Relaxed structures: RhSn2

Biaxial strain was applied to RhSn2 in the (110) plane. Positive strain is tensile. The atoms and the rest of the lattice relaxed, so that the only stress is the imposed one.

RhSn2 (I4/mcm), relaxed in LDA (VASP):
{"group": "I4/mcm", "cell": {"a": 6.359, "c": 5.632}, "sites": [["Rh", "4a", 0, 0, 0.25], ["Sn", "8h", 0.162, 0.338, 0.5]]}

RhSn2 (I4/mcm), relaxed in MS-B86bl (VASP):
{"group": "I4/mcm", "cell": {"a": 6.435, "c": 5.67}, "sites": [["Rh", "4a", 0, 0, 0.25], ["Sn", "8h", 0.1625, 0.3375, 0]]}

RhSn2 (I4/mcm), relaxed in HSE12s (our DFT code):
{"group": "I4/mcm", "cell": {"a": 6.389, "c": 5.667}, "sites": [["Rh", "4a", 0, 0, 0.25], ["Sn", "8h", 0.1628, 0.3372, 0]]}

RhSn2 (I4/mcm), relaxed in WC (SIESTA):
{"group": "I4/mcm", "cell": {"a": 6.464, "c": 5.705}, "sites": [["Rh", "4a", 0, 0, 0.25], ["Sn", "8h", 0.1622, 0.3378, 0.5]]}

RhSn2 (I4/mcm), +1% biaxial strain in the (110) plane, relaxed in MS-B86bl (VASP):
{"group": "Fmmm", "cell": {"a": 5.727, "b": 9.028, "c": 9.191}, "sites": [["Rh", "8f", 0.25, 0.25, 0.25], ["Sn", "8h", 0, 0.1633, 0], ["Sn", "8i", 0, 0, 0.338]]}

RhSn2 (I4/mcm), +1% biaxial strain in the (110) plane, relaxed in HSE06 (our DFT code):
{"group": "Fmmm", "cell": {"a": 5.734, "b": 8.995, "c": 9.148}, "sites": [["Rh", "8f", 0.25, 0.25, 0.25], ["Sn", "8h", 0, 0.1633, 0], ["Sn", "8i", 0, 0, 0.3378]]}

RhSn2 (I4/mcm), +2% biaxial strain in the (110) plane, relaxed in MS-B86bl (VASP):
{"group": "Fmmm", "cell": {"a": 5.784, "b": 8.957, "c": 9.282}, "sites": [["Rh", "8f", 0.25, 0.25, 0.25], ["Sn", "8h", 0, 0.1641, 0.5], ["Sn", "8i", 0, 0, 0.1616]]}

RhSn2 (I4/mcm), +2% biaxial strain in the (110) plane, relaxed in HSE06 (our DFT code):
{"group": "Fmmm", "cell": {"a": 5.79, "b": 8.93, "c": 9.239}, "sites": [["Rh", "8f", 0.25, 0.25, 0.25], ["Sn", "8h", 0, 0.1643, 0], ["Sn", "8i", 0, 0, 0.3378]]}

RhSn2 (I4/mcm), +3% biaxial strain in the (110) plane, relaxed in r2SCAN (our DFT code):
{"group": "Fmmm", "cell": {"a": 5.88, "b": 8.888, "c": 9.374}, "sites": [["Rh", "8f", 0.25, 0.25, 0.25], ["Sn", "8h", 0, 0.1659, 0.5], ["Sn", "8i", 0, 0, 0.1619]]}

RhSn2 (I4/mcm), +3% biaxial strain in the (110) plane, relaxed in PBEsol (our DFT code):
{"group": "Fmmm", "cell": {"a": 5.833, "b": 8.852, "c": 9.331}, "sites": [["Rh", "8f", 0.25, 0.25, 0.25], ["Sn", "8h", 0, 0.1655, 0.5], ["Sn", "8i", 0, 0, 0.1618]]}

RhSn2 (I4/mcm), +3% biaxial strain in the (110) plane, relaxed in LDA (VASP):
{"group": "Fmmm", "cell": {"a": 5.802, "b": 8.781, "c": 9.261}, "sites": [["Rh", "8f", 0.25, 0.25, 0.25], ["Sn", "8h", 0, 0.1655, 0], ["Sn", "8i", 0, 0, 0.3384]]}

RhSn2 (I4/mcm), +3% biaxial strain in the (110) plane, relaxed in MS-B86bl (VASP):
{"group": "Fmmm", "cell": {"a": 5.841, "b": 8.889, "c": 9.373}, "sites": [["Rh", "8f", 0.25, 0.25, 0.25], ["Sn", "8h", 0, 0.1654, 0.5], ["Sn", "8i", 0, 0, 0.1616]]}

RhSn2 (I4/mcm), +3% biaxial strain in the (110) plane, relaxed in HSE06 (our DFT code):
{"group": "Fmmm", "cell": {"a": 5.847, "b": 8.865, "c": 9.33}, "sites": [["Rh", "8f", 0.25, 0.25, 0.25], ["Sn", "8h", 0, 0.1653, 0], ["Sn", "8i", 0, 0, 0.338]]}

RhSn2 (I4/mcm), +3% biaxial strain in the (110) plane, relaxed in HSE12s (our DFT code):
{"group": "Fmmm", "cell": {"a": 5.837, "b": 8.84, "c": 9.306}, "sites": [["Rh", "8f", 0.25, 0.25, 0.25], ["Sn", "8h", 0, 0.1658, 0.5], ["Sn", "8i", 0, 0, 0.1626]]}

RhSn2 (I4/mcm), +3% biaxial strain in the (110) plane, relaxed in WC (SIESTA):
{"group": "Fmmm", "cell": {"a": 5.877, "b": 8.935, "c": 9.415}, "sites": [["Rh", "8f", 0.25, 0.25, 0.25], ["Sn", "8h", 0, 0.1656, 0], ["Sn", "8i", 0, 0, 0.3382]]}

RhSn2 (I4/mcm), +3% biaxial strain in the (110) plane, other dimensions held, relaxed in r2SCAN (our DFT code):
{"group": "Fmmm", "cell": {"a": 5.88, "b": 9.101, "c": 9.374}, "sites": [["Rh", "8f", 0.25, 0.25, 0.25], ["Sn", "8h", 0, 0.1651, 0.5], ["Sn", "8i", 0, 0, 0.1631]]}

RhSn2 (I4/mcm), +3% biaxial strain in the (110) plane, other dimensions held, relaxed in PBEsol (our DFT code):
{"group": "Fmmm", "cell": {"a": 5.833, "b": 9.059, "c": 9.331}, "sites": [["Rh", "8f", 0.25, 0.25, 0.25], ["Sn", "8h", 0, 0.1648, 0.5], ["Sn", "8i", 0, 0, 0.163]]}

RhSn2 (I4/mcm), +3% biaxial strain in the (110) plane, other dimensions held, relaxed in MS-B86bl (VASP):
{"group": "Fmmm", "cell": {"a": 5.841, "b": 9.1, "c": 9.373}, "sites": [["Rh", "8f", 0.25, 0.25, 0.25], ["Sn", "8h", 0, 0.1651, 0.5], ["Sn", "8i", 0, 0, 0.1631]]}

RhSn2 (I4/mcm), +3% biaxial strain in the (110) plane, other dimensions held, relaxed in HSE06 (our DFT code):
{"group": "Fmmm", "cell": {"a": 5.847, "b": 9.058, "c": 9.33}, "sites": [["Rh", "8f", 0.25, 0.25, 0.25], ["Sn", "8h", 0, 0.1649, 0], ["Sn", "8i", 0, 0, 0.3368]]}
